Crystal record: LaLu3N2Se2F2 (Cm)

This crystal was built from La2NSeF (C2/m) by replacing 75% of the La by Lu in an ordered pattern.

Structure relaxed by r2SCAN in a DFT program. Also run on that structure: the hybrid HSE06. Relaxed separately: PBEsol.

Computing times, on virtual CPUs of a shared AMD EPYC server
Method | k-points | One run
r2SCAN | 6×6×6 | 3.7 min on 1 CPU
PBEsol | 6×6×6 | 2 min on 1 CPU
r2SCAN+SOC | 6×6×6 | 3.3 min on 4 CPUs
HSE06 | 3×3×3 | 2.1 min on 1 CPU
HSE12 | 3×3×3 | 2.2 min on 1 CPU
One run is the wall time to compute the 10-atom cell from scratch, at fixed geometry with those k-points, plus any analysis of its bands, orbitals and charges, which differs between methods.

Property | r2SCAN | HSE06 | PBEsol
Band gap (eV) | 1.97 | 2.50 | 1.55
Formation energy (eV/atom) | −2.585 | n/a | −2.334
Volume per atom (Å³) | 18.90 | n/a | 18.46
Mean static permittivity | 14.7 | n/a | 15.3
Bulk modulus (GPa) | n/a | n/a | 72
Harmonic-mean hole mass (m_e) | 0.76 | n/a | 0.69

In r2SCAN the gap is indirect; the valence edge is mainly Se p.

At 0 K, r2SCAN finds no imaginary vibration at the zone centre. Its r2SCAN energy of mixing from La2NSeF and Lu2NSeF in the C2/m structure is +53 meV/atom.

The crystal is monoclinic (Cm). Its primitive cell in JSON:
{"lattice_angstrom": [[0.0, -3.8051, 0.0], [-6.6287, 1.9026, 0.0908], [-0.8041, 1.9026, -7.4803]], "species": ["N", "N", "F", "F", "Se", "Se", "Lu", "Lu", "Lu", "La"], "fractional": [[0.5469, 0.914, 0.1797], [0.4608, 0.1072, 0.8144], [0.8511, 0.5997, 0.1024], [0.15, 0.3647, 0.9353], [0.6775, 0.7462, 0.6089], [0.3152, 0.2595, 0.3709], [0.9249, 0.1789, 0.671], [0.0805, 0.8383, 0.3226], [0.6542, 0.2305, 0.0779], [0.3389, 0.7609, 0.9169]]}